Zn2MgBr6 (P-3m1)

This crystal was modelled from Ca2MgF6 (P-3m1; itself made from CaF2 by substitution) by replacing Ca by Pb, then replacing Pb by Ba, then replacing F by Br, then replacing Ba by Zn.

How was it computed?
VASP relaxed the cell in PBE, with PBE PAW potentials (Mg, Zn, Br), a 450 eV cutoff, Gaussian smearing of 0.02 eV. That geometry also served for the hybrid HSE06@PBE (GPAW).

Computing times, on virtual CPUs of a shared server
Method | k-points | One run
PBE (VASP) | 6×6×3 | not given
HSE06@PBE (GPAW) | 4×4×2 | 2.9 min on 4 CPUs
One run is the wall time to compute the 9-atom cell from scratch, at fixed geometry with those k-points, plus any analysis of its bands, orbitals and charges, which differs between methods.

The cell's proportions changed by 57% as it relaxed. A machine-learned potential finds that this structure, once disturbed, distorts and gains at least 233 meV per atom. The formation energy's elemental references include the Br2 molecule.

Where are the atoms?
data_Zn2MgBr6
_symmetry_space_group_name_H-M 'P-3m1'
_symmetry_Int_Tables_number 164
_cell_length_a 6.211
_cell_length_b 6.211
_cell_length_c 8.751
_cell_angle_alpha 90
_cell_angle_beta 90
_cell_angle_gamma 120
loop_
_atom_site_label
_atom_site_fract_x
_atom_site_fract_y
_atom_site_fract_z
Br1 0.6667 0.3333 0.4265
Br2 0 0 0.2276
Br3 0.3333 0.6667 0.0923
Mg1 0 0 0.5
Zn1 0.6667 0.3333 0.1657

What does the calculation predict?
Property | Method and value
Band gap (eV) | PBE gives 2.53, HSE06@PBE gives 3.61
Formation energy (eV/atom) | PBE gives −0.910
Volume per atom (Å³) | PBE gives 32.48
Harmonic-mean electron mass (m_e) | PBE gives 0.342

In PBE the gap is direct; the valence edge is mainly Br p; the conduction edge is mainly Zn s and Br p. Local-orbital WC in the program SIESTA disagrees on the volume per atom, giving 26.14 Å³. The machine-learned potential PET-OMAD-S disagrees on the volume per atom, giving 27.55 Å³. Local-orbital optB88-vdW in the program CP2K has no result, as it failed a test of convergence.

What is known of its stability?
At 0 K, the machine-learned potential PET-OMAD-S finds it unstable, with imaginary vibration at the zone centre (down to 125i cm⁻¹).